Relaxed structures: Ti2V3C4

In Ti2V3C4, one V atom in 9 (5-fold site) was replaced by Cr or W. All runs used one cell of 27 atoms, in which the atoms and the lattice relaxed.

Ti2V3C4 (C2/m), relaxed in HISS:
{"group": "C2/m", "cell": {"a": 9.686, "b": 2.928, "c": 7.192, "beta": 119.05}, "sites": [["C", "4i", 0.1043, 0.5, 0.9024], ["C", "4i", 0.2023, 0, 0.2983], ["Ti", "4i", 0.103, 0.5, 0.3902], ["V", "2a", 0, 0, 0], ["V", "4i", 0.212, 0, 0.8197]]}

Cr substituting for V (5-fold site) in Ti2V3C4 (C2/m), 1 in 9, relaxed in r2SCAN:
27
Lattice="-4.8901 -4.4302 -0.0041 4.8901 -4.4302 0.0041 -3.4846 0 6.3592" pbc="T T T"
V 4.874 -4.433 0.008
V -0.016 -2.95 0.004
C -1.353 -7.388 0.625
C -1.353 -4.426 0.625
C -1.342 -1.477 0.626
V -2.705 -5.907 1.148
V 2.182 -4.446 1.147
V -2.708 -2.938 1.143
C 0.93 -5.907 1.892
C -3.957 -4.426 1.891
C 0.933 -2.957 1.895
Ti -0.36 -7.379 2.49
Ti -0.36 -4.435 2.49
Ti -0.352 -1.477 2.494
Ti -3.13 -7.392 3.876
Ti -3.13 -4.422 3.876
Ti -3.135 -1.477 3.877
C -4.413 -5.907 4.465
C 0.466 -4.436 4.47
C -4.425 -2.948 4.466
Cr -0.734 -5.907 5.219
V -5.671 -4.413 5.202
V -0.781 -2.971 5.206
C -2.127 -7.369 5.728
C -2.127 -4.445 5.728
C -2.132 -1.477 5.729
V -3.483 -5.907 6.355

Cr substituting for V (5-fold site) in Ti2V3C4 (C2/m), 1 in 9, relaxed in PBEsol:
27
Lattice="-4.8551 -4.396 -0.0087 4.8551 -4.396 0.0087 -3.4536 0 6.3117" pbc="T T T"
V 4.846 -4.396 0.01
V -0.01 -2.93 0.002
C -1.339 -7.33 0.622
C -1.339 -4.393 0.622
C -1.329 -1.465 0.621
V -2.684 -5.861 1.142
V 2.169 -4.409 1.145
V -2.686 -2.917 1.137
C 0.924 -5.861 1.879
C -3.927 -4.392 1.872
C 0.928 -2.935 1.881
Ti -0.362 -7.322 2.479
Ti -0.362 -4.4 2.479
Ti -0.354 -1.465 2.479
Ti -3.099 -7.333 3.839
Ti -3.099 -4.389 3.839
Ti -3.103 -1.465 3.839
C -4.378 -5.861 4.431
C 0.466 -4.403 4.442
C -4.389 -2.924 4.433
Cr -0.73 -5.861 5.182
V -5.626 -4.383 5.156
V -0.771 -2.943 5.165
C -2.108 -7.311 5.683
C -2.108 -4.412 5.683
C -2.116 -1.465 5.685
V -3.456 -5.861 6.311

Cr substituting for V (5-fold site) in Ti2V3C4 (C2/m), 1 in 9, relaxed in HSE06:
27
Lattice="-4.8599 -4.3976 0.0042 4.8599 -4.3976 -0.0042 -3.4738 0 6.3154" pbc="T T T"
V 4.835 -4.401 0.002
V -0.025 -2.928 0.006
C -1.351 -7.335 0.617
C -1.351 -4.392 0.617
C -1.336 -1.466 0.617
V -2.693 -5.863 1.138
V 2.161 -4.42 1.133
V -2.699 -2.909 1.137
C 0.924 -5.863 1.874
C -3.932 -4.395 1.882
C 0.928 -2.935 1.878
Ti -0.359 -7.324 2.464
Ti -0.359 -4.402 2.464
Ti -0.351 -1.466 2.473
Ti -3.118 -7.341 3.857
Ti -3.118 -4.386 3.857
Ti -3.126 -1.466 3.861
C -4.396 -5.863 4.437
C 0.454 -4.397 4.433
C -4.406 -2.932 4.438
Cr -0.718 -5.863 5.172
V -5.642 -4.366 5.174
V -0.782 -2.964 5.17
C -2.124 -7.314 5.696
C -2.124 -4.413 5.696
C -2.121 -1.466 5.692
V -3.47 -5.863 6.307

Cr substituting for V (5-fold site) in Ti2V3C4 (C2/m), 1 in 9, relaxed in HISS:
27
Lattice="-4.8461 -4.3856 0.0119 4.8461 -4.3856 -0.0119 -3.4739 0 6.2849" pbc="T T T"
V 4.819 -4.385 -0.004
V -0.027 -2.925 0.008
C -1.354 -7.317 0.614
C -1.354 -4.378 0.614
C -1.338 -1.462 0.603
V -2.689 -5.848 1.131
V 2.147 -4.41 1.121
V -2.699 -2.9 1.133
C 0.92 -5.848 1.864
C -3.921 -4.385 1.881
C 0.925 -2.925 1.869
Ti -0.356 -7.307 2.446
Ti -0.356 -4.388 2.446
Ti -0.352 -1.462 2.455
Ti -3.115 -7.318 3.845
Ti -3.115 -4.377 3.845
Ti -3.137 -1.462 3.858
C -4.396 -5.848 4.416
C 0.451 -4.372 4.403
C -4.395 -2.937 4.415
Cr -0.699 -5.848 5.134
V -0.79 -2.964 5.147
V -5.636 -4.345 5.159
C -2.126 -7.294 5.673
C -2.126 -4.401 5.673
C -2.117 -1.462 5.665
V -3.479 -5.848 6.279

W substituting for V (5-fold site) in Ti2V3C4 (C2/m), 1 in 9, relaxed in r2SCAN:
27
Lattice="-4.9271 -4.4568 0.0108 4.9271 -4.4568 -0.0108 -3.5305 0 6.3926" pbc="T T T"
V -0.035 -5.942 0.021
C -1.363 -7.425 0.634
C -1.363 -4.459 0.634
C -1.359 -1.486 0.666
V -2.736 -5.942 1.164
V 2.191 -4.435 1.161
V -2.736 -2.993 1.172
C 0.935 -5.942 1.898
C -3.986 -4.46 1.91
C 0.941 -2.968 1.899
Ti -0.352 -7.433 2.488
Ti -0.352 -4.452 2.488
Ti -0.355 -1.486 2.49
Ti -3.173 -7.422 3.899
Ti -3.173 -4.463 3.899
Ti -3.154 -1.486 3.886
C -4.471 -5.942 4.495
C 0.483 -4.436 4.47
C -4.444 -2.992 4.481
W -0.819 -5.942 5.194
V -5.719 -4.473 5.236
V -0.792 -2.954 5.225
C -2.194 -7.456 5.776
C -2.194 -4.429 5.776
C -2.168 -1.486 5.762
V -8.447 -4.452 6.398
V -3.52 -2.976 6.387

W substituting for V (5-fold site) in Ti2V3C4 (C2/m), 1 in 9, relaxed in PBEsol:
27
Lattice="-4.8923 -4.424 0.0062 4.8923 -4.424 -0.0062 -3.4997 0 6.3453" pbc="T T T"
V -0.031 -5.899 0.017
C -1.35 -7.372 0.631
C -1.35 -4.426 0.631
C -1.346 -1.475 0.665
V -2.711 -5.899 1.156
V 2.178 -4.405 1.158
V -2.714 -2.968 1.164
C 0.931 -5.899 1.883
C -3.957 -4.428 1.891
C 0.935 -2.945 1.885
Ti -0.353 -7.378 2.476
Ti -0.353 -4.419 2.476
Ti -0.354 -1.475 2.482
Ti -3.139 -7.366 3.862
Ti -3.139 -4.431 3.862
Ti -3.123 -1.475 3.851
C 0.487 -4.401 4.44
C -4.405 -2.972 4.446
C -4.433 -5.899 4.462
W -0.81 -5.899 5.153
V -5.676 -4.439 5.191
V -0.784 -2.934 5.185
C -2.179 -7.403 5.731
C -2.179 -4.394 5.731
C -2.151 -1.475 5.718
V -8.386 -4.421 6.349
V -3.494 -2.952 6.343

W substituting for V (5-fold site) in Ti2V3C4 (C2/m), 1 in 9, relaxed in HSE06:
27
Lattice="-4.897 -4.4246 0.0184 4.897 -4.4246 -0.0184 -3.5188 0 6.3502" pbc="T T T"
V -0.037 -5.9 0.02
C -1.36 -7.372 0.626
C -1.36 -4.427 0.626
C -1.353 -1.475 0.669
V 2.175 -4.402 1.145
V -2.725 -5.9 1.157
V -2.723 -2.973 1.163
C 0.93 -5.9 1.882
C -3.96 -4.427 1.901
C 0.937 -2.947 1.883
Ti -0.351 -7.382 2.465
Ti -0.351 -4.417 2.465
Ti -0.353 -1.475 2.472
Ti -3.159 -7.369 3.878
Ti -3.159 -4.43 3.878
Ti -3.143 -1.475 3.867
C 0.474 -4.399 4.433
C -4.451 -5.9 4.47
C -4.423 -2.976 4.451
W -0.822 -5.9 5.151
V -5.688 -4.437 5.207
V -0.791 -2.937 5.189
C -2.191 -7.407 5.745
C -2.191 -4.392 5.745
C -2.159 -1.475 5.728
V -3.514 -8.845 6.345
V -3.514 -2.954 6.345

W substituting for V (5-fold site) in Ti2V3C4 (C2/m), 1 in 9, relaxed in HISS:
27
Lattice="-4.8755 -4.4094 0.0246 4.8755 -4.4094 -0.0246 -3.5116 0 6.3242" pbc="T T T"
V -0.036 -5.879 0.018
C -1.36 -7.346 0.621
C -1.36 -4.412 0.621
C -1.35 -1.47 0.669
V 2.163 -4.387 1.133
V -2.719 -5.879 1.153
V -2.713 -2.962 1.157
C 0.926 -5.879 1.873
C -3.943 -4.412 1.9
C 0.933 -2.938 1.875
Ti -0.351 -7.358 2.449
Ti -0.351 -4.401 2.449
Ti -0.355 -1.47 2.46
Ti -3.152 -7.345 3.866
Ti -3.152 -4.413 3.866
Ti -3.136 -1.47 3.857
C 0.464 -4.382 4.407
C -4.412 -2.967 4.432
C -4.438 -5.879 4.453
W -0.825 -5.879 5.125
V -5.668 -4.418 5.193
V -0.792 -2.931 5.168
C -2.186 -7.383 5.725
C -2.186 -4.375 5.725
C -2.15 -1.47 5.708
V -3.507 -8.815 6.319
V -3.507 -2.943 6.319
